Relaxed structures: LiGaS2

Superlattices of LiGaS2 and LiGaSe2 were built with (11-20) interfaces. Each has n planes of S and then n of Se, and n was varied. Each stands free: its atoms and lattice relaxed, so the two kinds of layer share one in-plane lattice. The two pure crystals are given unstrained, in the same structure.

LiGaS2 (P-3m1), relaxed in LDA (VASP):
{"group": "P-3m1", "cell": {"a": 3.487, "c": 5.942}, "sites": [["Ga", "1b", 0, 0, 0.5], ["Li", "1a", 0, 0, 0], ["S", "2d", "1/3", "2/3", 0.2688]]}

LiGaS2 (P-3m1), relaxed in PBE+D3 (CP2K):
{"group": "P-3m1", "cell": {"a": 3.538, "c": 6.019}, "sites": [["Ga", "1b", 0, 0, 0.5], ["Li", "1a", 0, 0, 0], ["S", "2d", "1/3", "2/3", 0.2677]]}

LiGaSeS (P2/m), 1 + 1 superlattice, relaxed in LDA (VASP):
{"group": "P2/m", "cell": {"a": 6.101, "b": 3.594, "c": 6.199, "beta": 90.08}, "sites": [["Ga", "1d", 0.5, 0, 0], ["Ga", "1h", 0.5, 0.5, 0.5], ["Li", "1a", 0, 0, 0], ["Li", "1f", 0, 0.5, 0.5], ["S", "2n", 0.2777, 0.5, 0.1677], ["Se", "2m", 0.2591, 0, 0.6666]]}

LiGaSeS (P2/m), 1 + 1 superlattice, relaxed in PBE+D3 (CP2K):
{"group": "P2/m", "cell": {"a": 6.188, "b": 3.651, "c": 6.3, "beta": 90.02}, "sites": [["Ga", "1d", 0.5, 0, 0], ["Ga", "1h", 0.5, 0.5, 0.5], ["Li", "1a", 0, 0, 0], ["Li", "1f", 0, 0.5, 0.5], ["S", "2n", 0.2765, 0.5, 0.8323], ["Se", "2m", 0.2577, 0, 0.3329]]}

LiGaSeS (P2/c), 2 + 2 superlattice, relaxed in LDA (VASP):
{"group": "P2/c", "cell": {"a": 6.069, "b": 7.204, "c": 6.196, "beta": 90.61}, "sites": [["Ga", "2f", 0.5, 0.1359, 0.25], ["Ga", "2f", 0.5, 0.3825, 0.75], ["Li", "2e", 0, 0.1516, 0.25], ["Li", "2e", 0, 0.3956, 0.75], ["S", "4g", 0.2736, 0.3797, 0.4155], ["Se", "4g", 0.2603, 0.1281, 0.9154]]}

LiGaSe2 (P-3m1), relaxed in LDA (VASP):
{"group": "P-3m1", "cell": {"a": 3.683, "c": 6.22}, "sites": [["Ga", "1b", 0, 0, 0.5], ["Li", "1a", 0, 0, 0], ["Se", "2d", "1/3", "2/3", 0.266]]}

LiGaSe2 (P-3m1), relaxed in PBE+D3 (CP2K):
{"group": "P-3m1", "cell": {"a": 3.75, "c": 6.31}, "sites": [["Ga", "1b", 0, 0, 0.5], ["Li", "1a", 0, 0, 0], ["Se", "2d", "1/3", "2/3", 0.2645]]}
